Relaxed structures: Al4AsSb3

One point defect at a time was put into Al4AsSb3: Al vacancy (site 4 of 4); Sb-on-As antisite. The perfect cell has 72 atoms. Its lattice was held, and the atoms relaxed.

A neutral Al vacancy (site 4 of 4) in Al4AsSb3 (P3m1), 72-atom cell, relaxed in r2SCAN:
{"group": "R3m", "cell": {"a": 12.806, "c": 42.232}, "sites": [["Al", "3a", 0, 0, 0.0572], ["Al", "3a", 0, 0, 0.2181], ["Al", "3a", 0, 0, 0.552], ["Al", "3a", 0, 0, 0.7236], ["Al", "3a", 0, 0, 0.8851], ["Al", "9b", 0.1059, 0.2117, 0.4762], ["Al", "9b", 0.1096, 0.5548, 0.8092], ["Al", "9b", 0.1104, 0.2207, 0.3058], ["Al", "9b", 0.1104, 0.5552, 0.476], ["Al", "9b", 0.1109, 0.2219, 0.638], ["Al", "9b", 0.1111, 0.5555, 0.6379], ["Al", "18c", 0.0003, 0.3334, 0.2187], ["Al", "18c", 0.0013, 0.3272, 0.39], ["As", "9b", 0.1108, 0.5554, 0.8679], ["As", "9b", 0.1108, 0.5554, 0.5348], ["As", "9b", 0.111, 0.2219, 0.5351], ["Sb", "3a", 0, 0, 0.1203], ["Sb", "3a", 0, 0, 0.2813], ["Sb", "3a", 0, 0, 0.4473], ["Sb", "3a", 0, 0, 0.6155], ["Sb", "3a", 0, 0, 0.7869], ["Sb", "3a", 0, 0, 0.9486], ["Sb", "9b", 0.0984, 0.1968, 0.3688], ["Sb", "9b", 0.1104, 0.5552, 0.3681], ["Sb", "9b", 0.1107, 0.5554, 0.7013], ["Sb", "18c", 0.0004, 0.3328, 0.2824], ["Sb", "18c", 0.0013, 0.3319, 0.4534]]}

A neutral Al vacancy (site 4 of 4) in Al4AsSb3 (P3m1), 72-atom cell, relaxed in PBEsol:
{"group": "R3m", "cell": {"a": 12.774, "c": 42.072}, "sites": [["Al", "3a", 0, 0, 0.1155], ["Al", "3a", 0, 0, 0.2762], ["Al", "3a", 0, 0, 0.4484], ["Al", "3a", 0, 0, 0.6098], ["Al", "3a", 0, 0, 0.7813], ["Al", "9b", 0.2095, 0.1047, 0.8573], ["Al", "9b", 0.2195, 0.1097, 0.0267], ["Al", "9b", 0.2212, 0.4424, 0.8577], ["Al", "9b", 0.2218, 0.4436, 0.1907], ["Al", "9b", 0.222, 0.111, 0.6952], ["Al", "9b", 0.2221, 0.4442, 0.0287], ["Al", "18c", 0, 0.3339, 0.448], ["Al", "18c", 0.0096, 0.3403, 0.6103], ["As", "9b", 0.2216, 0.1108, 0.7982], ["As", "9b", 0.2219, 0.4439, 0.1317], ["As", "9b", 0.222, 0.4441, 0.7988], ["Sb", "3a", 0, 0, 0.0523], ["Sb", "3a", 0, 0, 0.2131], ["Sb", "3a", 0, 0, 0.3847], ["Sb", "3a", 0, 0, 0.5463], ["Sb", "3a", 0, 0, 0.7178], ["Sb", "3a", 0, 0, 0.8882], ["Sb", "9b", 0.1877, 0.0938, 0.9636], ["Sb", "9b", 0.2217, 0.4434, 0.9653], ["Sb", "9b", 0.2217, 0.4434, 0.2985], ["Sb", "18c", 0.0019, 0.3342, 0.7175], ["Sb", "18c", 0.0035, 0.335, 0.5468]]}

A neutral Sb-on-As antisite in Al4AsSb3 (P3m1), 72-atom cell, relaxed in r2SCAN:
{"group": "R3m", "cell": {"a": 12.806, "c": 42.232}, "sites": [["Al", "3a", 0, 0, 0.0824], ["Al", "3a", 0, 0, 0.2501], ["Al", "3a", 0, 0, 0.4151], ["Al", "3a", 0, 0, 0.5874], ["Al", "3a", 0, 0, 0.7489], ["Al", "3a", 0, 0, 0.9208], ["Al", "9b", 0.2164, 0.4328, 0.9973], ["Al", "9b", 0.2217, 0.4433, 0.8342], ["Al", "9b", 0.2217, 0.1109, 0.8348], ["Al", "9b", 0.2219, 0.111, 0.5013], ["Al", "9b", 0.222, 0.111, 0.6633], ["Al", "9b", 0.2221, 0.4442, 0.6632], ["Al", "18c", 0.0002, 0.334, 0.4159], ["Al", "18c", 0.0003, 0.3335, 0.5873], ["As", "3a", 0, 0, 0.6461], ["As", "3a", 0, 0, 0.9795], ["As", "18c", 0.0024, 0.3334, 0.646], ["Sb", "3a", 0, 0, 0.1457], ["Sb", "3a", 0, 0, 0.3125], ["Sb", "3a", 0, 0, 0.4786], ["Sb", "3a", 0, 0, 0.8122], ["Sb", "9b", 0.2209, 0.4418, 0.8971], ["Sb", "9b", 0.2213, 0.4425, 0.0605], ["Sb", "9b", 0.2219, 0.111, 0.898], ["Sb", "9b", 0.2221, 0.1111, 0.06], ["Sb", "9b", 0.2221, 0.4442, 0.3933], ["Sb", "9b", 0.2222, 0.1111, 0.5647], ["Sb", "18c", 0.0001, 0.334, 0.1457]]}

A neutral Sb-on-As antisite in Al4AsSb3 (P3m1), 72-atom cell, relaxed in PBEsol:
{"group": "R3m", "cell": {"a": 12.774, "c": 42.072}, "sites": [["Al", "3a", 0, 0, 0.0791], ["Al", "3a", 0, 0, 0.2512], ["Al", "3a", 0, 0, 0.4126], ["Al", "3a", 0, 0, 0.585], ["Al", "3a", 0, 0, 0.75], ["Al", "3a", 0, 0, 0.9175], ["Al", "9b", 0.0995, 0.5497, 0.3361], ["Al", "9b", 0.1099, 0.5549, 0.4992], ["Al", "9b", 0.1108, 0.2216, 0.1652], ["Al", "9b", 0.1109, 0.2218, 0.4987], ["Al", "9b", 0.1109, 0.5555, 0.6703], ["Al", "9b", 0.111, 0.222, 0.3368], ["Al", "18c", 0.0001, 0.3335, 0.7461], ["Al", "18c", 0.0007, 0.3336, 0.9175], ["As", "3a", 0, 0, 0.0203], ["As", "3a", 0, 0, 0.3538], ["As", "18c", 0.0024, 0.3334, 0.0206], ["Sb", "3a", 0, 0, 0.1879], ["Sb", "3a", 0, 0, 0.5215], ["Sb", "3a", 0, 0, 0.6874], ["Sb", "3a", 0, 0, 0.8542], ["Sb", "9b", 0.1083, 0.5542, 0.4362], ["Sb", "9b", 0.1091, 0.5546, 0.2729], ["Sb", "9b", 0.1109, 0.5554, 0.9401], ["Sb", "9b", 0.1109, 0.2219, 0.1019], ["Sb", "9b", 0.111, 0.222, 0.9401], ["Sb", "9b", 0.111, 0.2221, 0.4353], ["Sb", "18c", 0.0008, 0.3334, 0.1877]]}
